Relaxed structures: TaTiWMo

A uniaxial stress strained TaTiWMo along [100]. Positive strain is tensile. Indices refer to the conventional cell of the ordered crystal (Pmmn). The atoms and the rest of the lattice relaxed, so that the only stress is the imposed one.

TaTiWMo (Pmmn), relaxed in r2SCAN (VASP):
{"group": "Pmmn", "origin": 2, "cell": {"a": 3.214, "b": 4.578, "c": 8.91}, "sites": [["Mo", "2a", 0.25, 0.25, 0.2531], ["Ta", "2b", 0.25, 0.75, 0.996], ["Ti", "2b", 0.25, 0.75, 0.5084], ["W", "2a", 0.25, 0.25, 0.7456]]}

TaTiWMo (Pmmn), relaxed in PBEsol (VASP):
{"group": "Pmmn", "origin": 2, "cell": {"a": 3.184, "b": 4.543, "c": 8.845}, "sites": [["Mo", "2a", 0.25, 0.25, 0.2541], ["Ta", "2b", 0.25, 0.75, 0.9965], ["Ti", "2b", 0.25, 0.75, 0.5067], ["W", "2a", 0.25, 0.25, 0.745]]}

TaTiWMo (Pmmn), -3% uniaxial strain along [100], relaxed in r2SCAN (VASP):
{"group": "Pmmn", "origin": 2, "cell": {"a": 3.117, "b": 4.617, "c": 9.027}, "sites": [["Mo", "2a", 0.25, 0.25, 0.2525], ["Ta", "2b", 0.25, 0.75, 0.9957], ["Ti", "2b", 0.25, 0.75, 0.5086], ["W", "2a", 0.25, 0.25, 0.7456]]}

TaTiWMo (Pmmn), -3% uniaxial strain along [100], relaxed in PBEsol (VASP):
{"group": "Pmmn", "origin": 2, "cell": {"a": 3.089, "b": 4.58, "c": 8.962}, "sites": [["Mo", "2a", 0.25, 0.25, 0.2536], ["Ta", "2b", 0.25, 0.75, 0.9963], ["Ti", "2b", 0.25, 0.75, 0.5069], ["W", "2a", 0.25, 0.25, 0.7451]]}

TaTiWMo (Pmmn), -1.5% uniaxial strain along [100], relaxed in r2SCAN (VASP):
{"group": "Pmmn", "origin": 2, "cell": {"a": 3.166, "b": 4.592, "c": 8.979}, "sites": [["Mo", "2a", 0.25, 0.25, 0.2529], ["Ta", "2b", 0.25, 0.75, 0.9958], ["Ti", "2b", 0.25, 0.75, 0.5085], ["W", "2a", 0.25, 0.25, 0.7456]]}

TaTiWMo (Pmmn), -1.5% uniaxial strain along [100], relaxed in PBEsol (VASP):
{"group": "Pmmn", "origin": 2, "cell": {"a": 3.136, "b": 4.559, "c": 8.905}, "sites": [["Mo", "2a", 0.25, 0.25, 0.2539], ["Ta", "2b", 0.25, 0.75, 0.9964], ["Ti", "2b", 0.25, 0.75, 0.5068], ["W", "2a", 0.25, 0.25, 0.745]]}

TaTiWMo (Pmmn), +1.5% uniaxial strain along [100], relaxed in r2SCAN (VASP):
{"group": "Pmmn", "origin": 2, "cell": {"a": 3.262, "b": 4.566, "c": 8.842}, "sites": [["Mo", "2a", 0.25, 0.25, 0.2532], ["Ta", "2b", 0.25, 0.75, 0.9961], ["Ti", "2b", 0.25, 0.75, 0.5081], ["W", "2a", 0.25, 0.25, 0.7458]]}

TaTiWMo (Pmmn), +1.5% uniaxial strain along [100], relaxed in PBEsol (VASP):
{"group": "Pmmn", "origin": 2, "cell": {"a": 3.232, "b": 4.529, "c": 8.785}, "sites": [["Mo", "2a", 0.25, 0.25, 0.2542], ["Ta", "2b", 0.25, 0.75, 0.9966], ["Ti", "2b", 0.25, 0.75, 0.5066], ["W", "2a", 0.25, 0.25, 0.7451]]}

TaTiWMo (Pmmn), +3% uniaxial strain along [100], relaxed in r2SCAN (VASP):
{"group": "Pmmn", "origin": 2, "cell": {"a": 3.31, "b": 4.555, "c": 8.779}, "sites": [["Mo", "2a", 0.25, 0.25, 0.2533], ["Ta", "2b", 0.25, 0.75, 0.9962], ["Ti", "2b", 0.25, 0.75, 0.5078], ["W", "2a", 0.25, 0.25, 0.7459]]}

TaTiWMo (Pmmn), +3% uniaxial strain along [100], relaxed in PBEsol (VASP):
{"group": "Pmmn", "origin": 2, "cell": {"a": 3.28, "b": 4.517, "c": 8.726}, "sites": [["Mo", "2a", 0.25, 0.25, 0.2542], ["Ta", "2b", 0.25, 0.75, 0.9967], ["Ti", "2b", 0.25, 0.75, 0.5064], ["W", "2a", 0.25, 0.25, 0.7453]]}

TaTiWMo (Pmmn), +3% uniaxial strain along [100], other dimensions held, relaxed in r2SCAN (VASP):
{"group": "Pmmn", "origin": 2, "cell": {"a": 3.31, "b": 4.577, "c": 8.911}, "sites": [["Mo", "2a", 0.25, 0.25, 0.2526], ["Ta", "2b", 0.25, 0.75, 0.9961], ["Ti", "2b", 0.25, 0.75, 0.5085], ["W", "2a", 0.25, 0.25, 0.7464]]}

TaTiWMo (Pmmn), +3% uniaxial strain along [100], other dimensions held, relaxed in PBEsol (VASP):
{"group": "Pmmn", "origin": 2, "cell": {"a": 3.28, "b": 4.543, "c": 8.845}, "sites": [["Mo", "2a", 0.25, 0.25, 0.2536], ["Ta", "2b", 0.25, 0.75, 0.9966], ["Ti", "2b", 0.25, 0.75, 0.5068], ["W", "2a", 0.25, 0.25, 0.7458]]}
